Relaxed structures: Ti2ZrSSe5

One point defect at a time was put into Ti2ZrSSe5: S vacancy; S-on-Se antisite (site 4 of 5); Se interstitial. The perfect cell has 36 atoms. Its lattice was held, and the atoms relaxed.

Ti2ZrSSe5 (P3m1), relaxed in PBE+D3(BJ):
{"group": "P3m1", "cell": {"a": 3.557, "c": 17.552}, "sites": [["S", "1c", "2/3", "1/3", 0.9099], ["Se", "1a", 0, 0, 0.091], ["Se", "1a", 0, 0, 0.4223], ["Se", "1a", 0, 0, 0.7528], ["Se", "1c", "2/3", "1/3", 0.2489], ["Se", "1c", "2/3", "1/3", 0.5794], ["Ti", "1b", "1/3", "2/3", 0.3355], ["Ti", "1b", "1/3", "2/3", 0.6662], ["Zr", "1b", "1/3", "2/3", 0.9941]]}

A neutral S vacancy in Ti2ZrSSe5 (P3m1), 36-atom cell, relaxed in PBE+D3(BJ):
{"group": "P3m1", "cell": {"a": 7.114, "c": 17.552}, "sites": [["S", "3d", 0.5008, 0.0015, 0.0899], ["Se", "1a", 0, 0, 0.4209], ["Se", "1a", 0, 0, 0.7513], ["Se", "1c", "2/3", "1/3", 0.2475], ["Se", "1c", "2/3", "1/3", 0.5781], ["Se", "1c", "2/3", "1/3", 0.9092], ["Se", "3d", 0.0019, 0.5009, 0.4199], ["Se", "3d", 0.165, 0.33, 0.2463], ["Se", "3d", 0.1651, 0.3302, 0.9095], ["Se", "3d", 0.1668, 0.3337, 0.5784], ["Se", "3d", 0.5001, 0.0002, 0.752], ["Ti", "1b", "1/3", "2/3", 0.3316], ["Ti", "1b", "1/3", "2/3", 0.6647], ["Ti", "3d", 0.3334, 0.1667, 0.6649], ["Ti", "3d", 0.3338, 0.1669, 0.3342], ["Zr", "1b", "1/3", "2/3", 0.0048], ["Zr", "3d", 0.3363, 0.1681, 0.0055]]}

A neutral S-on-Se antisite (site 4 of 5) in Ti2ZrSSe5 (P3m1), 36-atom cell, relaxed in PBE+D3(BJ):
{"group": "P3m1", "cell": {"a": 7.114, "c": 17.552}, "sites": [["S", "1a", 0, 0, 0.5866], ["S", "1b", "1/3", "2/3", 0.0899], ["S", "3d", 0.3333, 0.1666, 0.0899], ["Se", "1a", 0, 0, 0.2475], ["Se", "1a", 0, 0, 0.9087], ["Se", "1b", "1/3", "2/3", 0.4208], ["Se", "1b", "1/3", "2/3", 0.7491], ["Se", "3d", 0.0001, 0.5, 0.9088], ["Se", "3d", 0.0005, 0.5002, 0.5768], ["Se", "3d", 0.3327, 0.1663, 0.4213], ["Se", "3d", 0.3346, 0.1673, 0.7506], ["Se", "3d", 0.5001, 0.0002, 0.2478], ["Ti", "1c", "2/3", "1/3", 0.3345], ["Ti", "1c", "2/3", "1/3", 0.6635], ["Ti", "3d", 0.1642, 0.3284, 0.6627], ["Ti", "3d", 0.1666, 0.3331, 0.3342], ["Zr", "1c", "2/3", "1/3", 0.0057], ["Zr", "3d", 0.1667, 0.3334, 0.0057]]}

A neutral Se interstitial in Ti2ZrSSe5 (P3m1), 36-atom cell, relaxed in PBE+D3(BJ):
{"group": "P3m1", "cell": {"a": 7.114, "c": 17.552}, "sites": [["S", "1a", 0, 0, 0.0999], ["S", "3d", 0.5, 0, 0.1005], ["Se", "1a", 0, 0, 0.4204], ["Se", "1a", 0, 0, 0.7449], ["Se", "1b", "1/3", "2/3", 0.798], ["Se", "1c", "2/3", "1/3", 0.2487], ["Se", "1c", "2/3", "1/3", 0.5709], ["Se", "1c", "2/3", "1/3", 0.9194], ["Se", "3d", 0.1647, 0.3294, 0.9201], ["Se", "3d", 0.1667, 0.3333, 0.2485], ["Se", "3d", 0.1704, 0.3407, 0.5687], ["Se", "3d", 0.5002, 0.0004, 0.4203], ["Se", "3d", 0.5238, 0.0476, 0.7451], ["Ti", "1b", "1/3", "2/3", 0.3342], ["Ti", "1b", "1/3", "2/3", 0.6579], ["Ti", "3d", 0.319, 0.1595, 0.652], ["Ti", "3d", 0.3329, 0.1665, 0.3341], ["Zr", "1b", "1/3", "2/3", 0.0181], ["Zr", "3d", 0.3347, 0.1673, 0.0166]]}
